Crystal record: InBP2 (P3m1)

InBP2 was modelled from AlBN2 (P3m1; itself made from BN by substitution) by replacing N by P, then replacing Al by In.

Method
VASP relaxed the cell in PBE+D3(BJ), with PBE PAW potentials (B, P, In_d), a 520 eV cutoff, Gaussian smearing of 0.1 eV.

Computing times, on virtual CPUs of a shared server
Method | k-points | One run
PBE+D3(BJ) (VASP) | 11×11×2 | 8.1 min on 1 CPU
One run is the wall time to compute the 12-atom cell from scratch, at fixed geometry with those k-points, plus any analysis of its bands, orbitals and charges, which differs between methods.

A machine-learned potential finds that this structure, once disturbed, distorts and gains at least 301 meV per atom. The density of states is a broadened average over interpolated bands, and can be 20% or more from the value at the Fermi level itself. The formation energy's elemental references include orthorhombic P.

Structure
data_InBP2
_symmetry_space_group_name_H-M 'P3m1'
_symmetry_Int_Tables_number 156
_cell_length_a 3.277
_cell_length_b 3.277
_cell_length_c 20.334
_cell_angle_alpha 90
_cell_angle_beta 90
_cell_angle_gamma 120
loop_
_atom_site_label
_atom_site_fract_x
_atom_site_fract_y
_atom_site_fract_z
B1 0 0 0.2244
B2 0 0 0.8933
B3 0 0 0.8057
P1 0.6667 0.3333 0.0191
P2 0.3333 0.6667 0.2524
P3 0.6667 0.3333 0.3529
P4 0.3333 0.6667 0.54
P5 0.6667 0.3333 0.7776
P6 0.3333 0.6667 0.9262
In1 0 0 0.1108
In2 0 0 0.6512
In3 0 0 0.4464

Properties
Formation energy (eV/atom): PBE+D3(BJ) gives 0.246
Volume per atom (Å³): PBE+D3(BJ) gives 15.76
Density of states within 0.4 eV of E_F (states/eV per atom): PBE+D3(BJ) gives 0.38

It has no band gap in PBE+D3(BJ).

Stability
In PBE+D3(BJ) it is unstable against its elements.